Relaxed structures: NaYF4

Films of NaYF4 with (11-20) faces were cut to different thicknesses. Each has the bulk's composition, and bare surfaces. Indices refer to the conventional cell of the ordered crystal (R-3m). On the cubic axes of the simpler crystal in which Na and Y aren't told apart, (11-20) is of the type {110}. The in-plane lattice was held at the bulk's, and all atoms relaxed.

The (11-20) surface of NaYF4 (R-3m), 3.8 Å film, relaxed in LDA (GPAW):
12
Lattice="6.4641 0.0069 0 -2.2663 6.2197 0 0 0 14.9164" pbc="T T F"
F 2.874 2.038 6.271
F 1.324 4.189 6.271
F 5.152 0.758 6.623
F -0.954 5.469 6.623
Na -1.133 3.11 6.715
Y 3.232 0.003 6.955
Y 2.099 3.113 7.962
Na 0 0 8.201
F 0.179 2.359 8.293
F 4.018 3.868 8.293
F 2.457 1.079 8.645
F 1.741 5.148 8.645

The (11-20) surface of NaYF4 (R-3m), 5.7 Å film, relaxed in LDA (GPAW) (doubtful):
18
Lattice="6.4641 0.0069 0 -2.2663 6.2197 0 0 0 16.8328" pbc="T T F"
F 5.094 0.718 6.048
F -0.896 5.509 6.048
Y 3.232 0.003 6.585
F 3.032 2.17 6.674
Na -1.133 3.11 6.653
F 1.166 4.056 6.674
Na 0 0 8.416
F 2.138 0.602 8.416
F 0.089 2.282 8.416
Y 2.099 3.113 8.416
F 4.109 3.944 8.416
F 2.06 5.624 8.416
Y 3.232 0.003 10.248
F 3.032 2.17 10.159
Na -1.133 3.11 10.18
F 1.166 4.056 10.159
F 5.094 0.718 10.784
F -0.896 5.509 10.784

The (11-20) surface of NaYF4 (R-3m), 7.7 Å film, relaxed in LDA (GPAW):
24
Lattice="6.4641 0.0069 0 -2.2663 6.2197 0 0 0 18.7492" pbc="T T F"
F 5.162 0.743 6.438
F -0.964 5.483 6.438
F 2.935 2.136 6.467
F 1.263 4.091 6.467
Y 3.232 0.003 6.728
Na -1.133 3.11 6.707
Y 2.099 3.113 8.239
Na 0 0 8.351
F 0.119 2.367 8.375
F 4.078 3.86 8.375
F 2.291 0.815 8.511
F 1.907 5.411 8.511
F 3.04 2.301 10.238
F 1.157 3.925 10.238
F 5.212 0.75 10.374
Na -1.133 3.11 10.398
F -1.014 5.476 10.374
Y 3.232 0.003 10.511
Na 0 0 12.042
Y 2.099 3.113 12.021
F 2.396 0.981 12.282
F 0.169 2.373 12.312
F 4.029 3.853 12.312
F 1.802 5.245 12.282
